Relaxed structures: Ga3AlP4

In Ga3AlP4, every Ga atom was replaced by B or In. Each began in the structure of Ga3AlP4, and the atoms and the lattice relaxed within its symmetry.

Ga3AlP4 (Cm), relaxed in rVV10 (VASP):
{"group": "Cm", "cell": {"a": 12.959, "b": 3.908, "c": 6.765, "beta": 100.05}, "sites": [["Al", "2a", 0.4999, 0, 0.4995], ["Ga", "2a", 0.2501, 0, 0.75], ["Ga", "2a", 0.2501, 0.5, 0.2502], ["Ga", "2a", 0.4998, 0.5, 0.0001], ["P", "2a", 0.1867, 0.5, 0.5624], ["P", "2a", 0.1875, 0, 0.0626], ["P", "2a", 0.4378, 0, 0.8111], ["P", "2a", 0.4381, 0.5, 0.3141]]}

Ga3AlP4 (Cm), relaxed in r2SCAN+D3(BJ) (GPAW):
{"group": "Cm", "cell": {"a": 12.798, "b": 3.86, "c": 6.682, "beta": 100.04}, "sites": [["Al", "2a", 0.4999, 0, 0.4995], ["Ga", "2a", 0.2501, 0.5, 0.2501], ["Ga", "2a", 0.2502, 0, 0.7502], ["Ga", "2a", 0.4998, 0.5, 0.0001], ["P", "2a", 0.187, 0.5, 0.5624], ["P", "2a", 0.1874, 0, 0.0625], ["P", "2a", 0.4377, 0, 0.8116], ["P", "2a", 0.4379, 0.5, 0.3135]]}

B3AlP4 (Cm), relaxed in r2SCAN (VASP):
{"group": "Cm", "cell": {"a": 11.223, "b": 3.347, "c": 5.92, "beta": 99.44}, "sites": [["Al", "2a", 0.498, 0, 0.4993], ["B", "2a", 0.0017, 0, 0.9995], ["B", "2a", 0.2435, 0.5, 0.2372], ["B", "2a", 0.2545, 0, 0.7605], ["P", "2a", 0.0653, 0.5, 0.1594], ["P", "2a", 0.0771, 0, 0.7274], ["P", "2a", 0.2904, 0, 0.4286], ["P", "2a", 0.3194, 0.5, 0.9382]]}

B3AlP4 (Cm), relaxed in PBEsol (Quantum ESPRESSO):
{"group": "Cm", "cell": {"a": 11.192, "b": 3.331, "c": 5.9, "beta": 99.38}, "sites": [["Al", "2a", 0.4975, 0, 0.4988], ["B", "2a", 0.0014, 0, 0], ["B", "2a", 0.2437, 0.5, 0.2366], ["B", "2a", 0.2551, 0, 0.7608], ["P", "2a", 0.0655, 0.5, 0.1581], ["P", "2a", 0.0779, 0, 0.729], ["P", "2a", 0.2891, 0, 0.4283], ["P", "2a", 0.3198, 0.5, 0.9384]]}

B3AlP4 (Cm), relaxed in r2SCAN+D3(BJ) (GPAW):
{"group": "Cm", "cell": {"a": 11.196, "b": 3.336, "c": 5.904, "beta": 99.42}, "sites": [["Al", "2a", 0.4978, 0, 0.4992], ["B", "2a", 0.0015, 0, 0.9997], ["B", "2a", 0.2436, 0.5, 0.2371], ["B", "2a", 0.2547, 0, 0.7605], ["P", "2a", 0.0653, 0.5, 0.1593], ["P", "2a", 0.0773, 0, 0.7276], ["P", "2a", 0.2902, 0, 0.4285], ["P", "2a", 0.3195, 0.5, 0.9382]]}

In3AlP4 (Cm), relaxed in rVV10 (VASP):
{"group": "Cm", "cell": {"a": 13.738, "b": 4.14, "c": 7.18, "beta": 99.96}, "sites": [["Al", "2a", 0.0004, 0.5, 0.4997], ["In", "2a", 0.0002, 0, 0.9995], ["In", "2a", 0.2468, 0, 0.7436], ["In", "2a", 0.2523, 0.5, 0.2564], ["P", "2a", 0.0552, 0, 0.6676], ["P", "2a", 0.0612, 0.5, 0.2046], ["P", "2a", 0.3097, 0.5, 0.9364], ["P", "2a", 0.3242, 0, 0.4421]]}

In3AlP4 (Cm), relaxed in r2SCAN+D3(BJ) (GPAW):
{"group": "Cm", "cell": {"a": 13.524, "b": 4.076, "c": 7.066, "beta": 99.98}, "sites": [["Al", "2a", 0.0005, 0.5, 0.4998], ["In", "2a", 0.0002, 0, 0.9994], ["In", "2a", 0.247, 0, 0.744], ["In", "2a", 0.2521, 0.5, 0.2561], ["P", "2a", 0.0557, 0, 0.6691], ["P", "2a", 0.0613, 0.5, 0.2032], ["P", "2a", 0.3099, 0.5, 0.9365], ["P", "2a", 0.3234, 0, 0.4419]]}

In3AlP4 (Cm), held on the lattice of Ga3AlP4, relaxed in r2SCAN (VASP):
{"group": "Cm", "cell": {"a": 12.799, "b": 3.862, "c": 6.68, "beta": 100.08}, "sites": [["Al", "2a", 0.4981, 0, 0.4984], ["In", "2a", 0.2485, 0, 0.7424], ["In", "2a", 0.2541, 0.5, 0.2575], ["In", "2a", 0.4993, 0.5, 0.0019], ["P", "2a", 0.1749, 0.5, 0.5574], ["P", "2a", 0.1904, 0, 0.0631], ["P", "2a", 0.4393, 0, 0.7963], ["P", "2a", 0.4454, 0.5, 0.3329]]}

In3AlP4 (Cm), held on the lattice of Ga3AlP4, relaxed in PBEsol (Quantum ESPRESSO):
{"group": "Cm", "cell": {"a": 12.77, "b": 3.85, "c": 6.669, "beta": 100.02}, "sites": [["Al", "2a", 0.0021, 0.5, 0.5027], ["In", "2a", 0.0007, 0, 0.9992], ["In", "2a", 0.2458, 0, 0.7413], ["In", "2a", 0.2514, 0.5, 0.2564], ["P", "2a", 0.0546, 0, 0.669], ["P", "2a", 0.0608, 0.5, 0.2041], ["P", "2a", 0.3097, 0.5, 0.9359], ["P", "2a", 0.3249, 0, 0.4415]]}

In3AlP4 (Cm), held on the lattice of Ga3AlP4, relaxed in r2SCAN+D3(BJ) (GPAW):
{"group": "Cm", "cell": {"a": 12.791, "b": 3.861, "c": 6.683, "beta": 100.01}, "sites": [["Al", "2a", 0.0019, 0.5, 0.5011], ["In", "2a", 0.0008, 0, 0.9976], ["In", "2a", 0.246, 0, 0.7433], ["In", "2a", 0.2514, 0.5, 0.2579], ["P", "2a", 0.0548, 0, 0.667], ["P", "2a", 0.0607, 0.5, 0.2028], ["P", "2a", 0.3097, 0.5, 0.9374], ["P", "2a", 0.3247, 0, 0.4429]]}
